Relaxed structures: Nb3Mo4

In Nb3Mo4, one Nb atom in 12 was replaced by Ta or W. All runs used one cell of 28 atoms, in which the atoms and the lattice relaxed.

Nb3Mo4 (R-3), relaxed in PBEsol:
{"group": "R-3", "cell": {"a": 11.926, "c": 5.514}, "sites": [["Mo", "3a", 0, 0, 0], ["Mo", "3b", 0, 0, 0.5], ["Mo", "18f", 0.0473, 0.8108, 0.6661], ["Nb", "18f", 0.0479, 0.8099, 0.1669]]}

Nb3Mo4 (R-3), relaxed in HSE06:
{"group": "R-3", "cell": {"a": 11.955, "c": 5.527}, "sites": [["Mo", "3a", 0, 0, 0], ["Mo", "3b", 0, 0, 0.5], ["Mo", "18f", 0.0472, 0.8111, 0.6659], ["Nb", "18f", 0.048, 0.8099, 0.1666]]}

Ta substituting for Nb in Nb3Mo4 (R-3), 1 in 12, relaxed in r2SCAN:
28
Lattice="0 -6.935 -3.7055 6.005 -3.4678 3.706 -6.0038 -3.4671 3.7048" pbc="T T T"
Mo 0 -6.934 -0.926
Mo 1.703 -8.902 -0.004
Mo -2.553 -7.424 -0.004
Mo 0.851 -4.477 -0.004
Nb 3.432 -10.906 0.931
Nb -0.858 -9.411 0.922
Nb -5.147 -7.931 0.922
Nb 2.571 -6.437 0.926
Nb -1.719 -4.953 0.929
Nb 1.719 -1.973 0.923
Mo 0.85 -11.41 1.848
Mo -4.302 -5.437 1.848
Mo 3.451 -3.959 1.849
Mo -3.45 -9.911 1.858
Mo 4.303 -8.436 1.857
Mo 0 -6.935 1.853
Mo -0.849 -2.457 1.856
Nb -1.717 -11.893 2.779
Nb 1.717 -8.912 2.779
Nb -2.568 -7.433 2.78
Nb 5.152 -5.945 2.778
Nb 0.855 -4.458 2.779
Ta -3.432 -2.969 2.779
Mo -0.85 -9.393 3.709
Mo 2.554 -6.444 3.707
Mo -1.7 -4.97 3.71
Mo 6.003 -3.468 3.706
Mo 0.006 -6.935 4.636

Ta substituting for Nb in Nb3Mo4 (R-3), 1 in 12, relaxed in PBEsol:
28
Lattice="0 -6.8852 -3.6773 5.962 -3.4428 3.6778 -5.9609 -3.4422 3.6766" pbc="T T T"
Mo 0 -6.884 -0.918
Mo 1.692 -8.839 -0.003
Mo -2.536 -7.371 -0.003
Mo 0.846 -4.443 -0.003
Nb 3.408 -10.826 0.924
Nb -0.851 -9.342 0.915
Nb -5.111 -7.874 0.916
Nb 2.552 -6.391 0.918
Nb -1.706 -4.918 0.921
Nb 1.706 -1.96 0.917
Mo 0.844 -11.325 1.834
Mo -3.423 -9.839 1.844
Mo 4.271 -8.374 1.842
Mo 0 -6.885 1.838
Mo -4.27 -5.4 1.834
Mo 3.424 -3.931 1.836
Mo -0.843 -2.442 1.841
Nb -1.704 -11.808 2.758
Nb 1.704 -8.848 2.758
Nb -2.55 -7.379 2.76
Nb 5.114 -5.901 2.756
Nb 0.849 -4.427 2.758
Ta -3.408 -2.948 2.757
Mo -0.845 -9.327 3.68
Mo 2.538 -6.397 3.678
Mo -1.689 -4.933 3.681
Mo 5.959 -3.443 3.678
Mo 0.006 -6.885 4.6

Ta substituting for Nb in Nb3Mo4 (R-3), 1 in 12, relaxed in HSE06:
28
Lattice="0 -6.902 -3.6871 5.9763 -3.4512 3.6877 -5.9752 -3.4506 3.6864" pbc="T T T"
Mo 0 -6.901 -0.921
Mo 1.693 -8.858 -0.004
Mo -2.537 -7.386 -0.004
Mo 0.847 -4.458 -0.005
Nb 3.415 -10.854 0.925
Nb -0.853 -9.367 0.919
Nb -5.124 -7.892 0.917
Nb 2.559 -6.405 0.922
Nb -1.712 -4.93 0.925
Nb 1.712 -1.964 0.918
Mo 0.844 -11.356 1.838
Mo 4.284 -8.397 1.848
Mo 0 -6.902 1.843
Mo -4.284 -5.411 1.837
Mo 3.436 -3.939 1.84
Mo -0.843 -2.444 1.847
Mo -3.436 -9.864 1.852
Nb -1.71 -11.837 2.767
Nb 1.71 -8.869 2.764
Nb -2.557 -7.399 2.766
Nb 5.128 -5.917 2.765
Nb 0.85 -4.436 2.764
Ta -3.415 -2.954 2.766
Mo -0.846 -9.345 3.691
Mo 2.54 -6.414 3.687
Mo -1.689 -4.949 3.693
Mo 5.972 -3.452 3.689
Mo 0.006 -6.901 4.613

W substituting for Nb in Nb3Mo4 (R-3), 1 in 12, relaxed in r2SCAN:
28
Lattice="0.0005 -6.9249 -3.7007 5.996 -3.4627 3.7003 -5.9956 -3.4619 3.7005" pbc="T T T"
Mo -0.001 -6.925 -0.927
Mo 1.696 -8.889 -0.006
Mo -2.56 -7.432 -0.009
Mo 0.853 -4.467 -0.006
Nb 3.424 -10.891 0.93
Nb -0.86 -9.395 0.919
Nb -5.14 -7.922 0.92
Nb 2.568 -6.427 0.925
Nb -1.717 -4.942 0.93
Nb 1.719 -1.969 0.92
Mo -3.445 -9.896 1.831
Mo 3.451 -3.952 1.848
Mo 0.861 -11.411 1.852
Mo 4.295 -8.428 1.856
Mo -0.002 -6.921 1.852
Mo -4.286 -5.41 1.852
Mo -0.87 -2.455 1.859
Nb -1.713 -11.876 2.773
Nb 1.714 -8.901 2.776
Nb -2.565 -7.421 2.775
Nb 5.145 -5.935 2.776
Nb 0.852 -4.451 2.776
W -3.428 -2.965 2.776
Mo -0.847 -9.383 3.702
Mo 2.552 -6.434 3.725
Mo -1.71 -4.943 3.698
Mo -5.978 -3.462 3.696
Mo 0.009 -6.927 4.631

W substituting for Nb in Nb3Mo4 (R-3), 1 in 12, relaxed in PBEsol:
28
Lattice="0.0005 -6.8747 -3.674 5.9526 -3.4377 3.6738 -5.952 -3.4368 3.6737" pbc="T T T"
Mo -0.001 -6.874 -0.919
Mo 1.686 -8.826 -0.005
Mo -2.542 -7.377 -0.008
Mo 0.847 -4.433 -0.005
Nb 3.4 -10.811 0.924
Nb -0.853 -9.326 0.913
Nb -5.102 -7.865 0.914
Nb 2.549 -6.381 0.917
Nb -1.703 -4.907 0.922
Nb 1.706 -1.955 0.914
Mo 0.854 -11.325 1.838
Mo -3.418 -9.824 1.82
Mo 4.263 -8.365 1.842
Mo -0.002 -6.871 1.839
Mo -4.255 -5.374 1.838
Mo 3.423 -3.924 1.836
Mo -0.862 -2.439 1.845
Nb -1.7 -11.79 2.753
Nb 1.701 -8.836 2.757
Nb -2.546 -7.366 2.756
Nb 5.107 -5.892 2.755
Nb 0.846 -4.42 2.757
W -3.403 -2.944 2.755
Mo -0.841 -9.316 3.675
Mo 2.535 -6.387 3.695
Mo -1.697 -4.908 3.672
Mo -5.937 -3.437 3.67
Mo 0.009 -6.876 4.598

W substituting for Nb in Nb3Mo4 (R-3), 1 in 12, relaxed in HSE06:
28
Lattice="0.0004 -6.8917 -3.6823 5.9671 -3.4458 3.6815 -5.9673 -3.4454 3.6822" pbc="T T T"
Mo -0.002 -6.892 -0.922
Mo 1.686 -8.844 -0.007
Mo -2.546 -7.396 -0.009
Mo 0.848 -4.447 -0.006
Nb 3.406 -10.839 0.924
Nb -0.855 -9.35 0.916
Nb -5.117 -7.883 0.915
Nb 2.556 -6.395 0.921
Nb -1.709 -4.919 0.926
Nb 1.713 -1.96 0.915
Mo 0.855 -11.358 1.842
Mo -3.43 -9.849 1.822
Mo 4.275 -8.389 1.847
Mo -0.002 -6.888 1.843
Mo -4.268 -5.383 1.842
Mo 3.436 -3.932 1.838
Mo -0.866 -2.441 1.85
Nb -1.706 -11.818 2.76
Nb 1.707 -8.858 2.762
Nb -2.554 -7.386 2.76
Nb 5.121 -5.907 2.763
Nb 0.847 -4.429 2.762
W -3.411 -2.95 2.763
Mo -0.843 -9.335 3.684
Mo 2.537 -6.404 3.706
Mo -1.701 -4.921 3.68
Mo -5.95 -3.446 3.678
Mo 0.008 -6.894 4.608
